Relaxed structures: FeRh2Sb

Films of FeRh2Sb with (100) faces were cut to different thicknesses. Each has the bulk's composition, and bare surfaces. Indices refer to the conventional cell of the ordered crystal (I4/mmm). The in-plane lattice was held at the bulk's, and all atoms relaxed.

FeRh2Sb (I4/mmm), spin-polarized, relaxed in PBE (VASP):
{"group": "I4/mmm", "cell": {"a": 4.046, "c": 7.379}, "sites": [["Fe", "2a", 0, 0, 0], ["Rh", "4d", 0, 0.5, 0.25], ["Sb", "2b", 0, 0, 0.5]]}

The (100) surface of FeRh2Sb (I4/mmm), 4.0 Å film, spin-polarized, relaxed in PBE (VASP):
8
Lattice="7.3786 0 0 0 4.0456 0 0 0 15.0227" pbc="T T F"
Sb 0 2.023 6.18
Rh 2.128 0 6.645
Rh 5.251 0 6.645
Fe 3.689 2.023 6.87
Fe 0 0 8.153
Rh 1.562 2.023 8.378
Rh 5.817 2.023 8.378
Sb 3.689 0 8.843

The (100) surface of FeRh2Sb (I4/mmm), 6.1 Å film, spin-polarized, relaxed in PBE (VASP):
12
Lattice="7.3786 0 0 0 4.0456 0 0 0 17.0455" pbc="T T F"
Sb 0 2.023 6.261
Rh 1.783 0 6.616
Rh 5.596 0 6.616
Fe 3.689 2.023 6.731
Fe 0 0 8.523
Sb 3.689 0 8.523
Rh 1.644 2.023 8.523
Rh 5.735 2.023 8.523
Fe 3.689 2.023 10.315
Rh 1.783 0 10.43
Rh 5.596 0 10.43
Sb 0 2.023 10.785

The (100) surface of FeRh2Sb (I4/mmm), 8.1 Å film, spin-polarized, relaxed in PBE (VASP):
16
Lattice="7.3786 0 0 0 4.0456 0 0 0 19.0682" pbc="T T F"
Sb 0 2.023 6.277
Rh 1.719 0 6.604
Rh 5.66 0 6.604
Fe 3.689 2.023 6.625
Sb 3.689 0 8.404
Rh 1.712 2.023 8.541
Rh 5.667 2.023 8.541
Fe 0 0 8.555
Rh 1.978 0 10.527
Rh 5.401 0 10.527
Fe 3.689 2.023 10.513
Sb 0 2.023 10.664
Fe 0 0 12.443
Rh 1.97 2.023 12.465
Rh 5.408 2.023 12.465
Sb 3.689 0 12.791
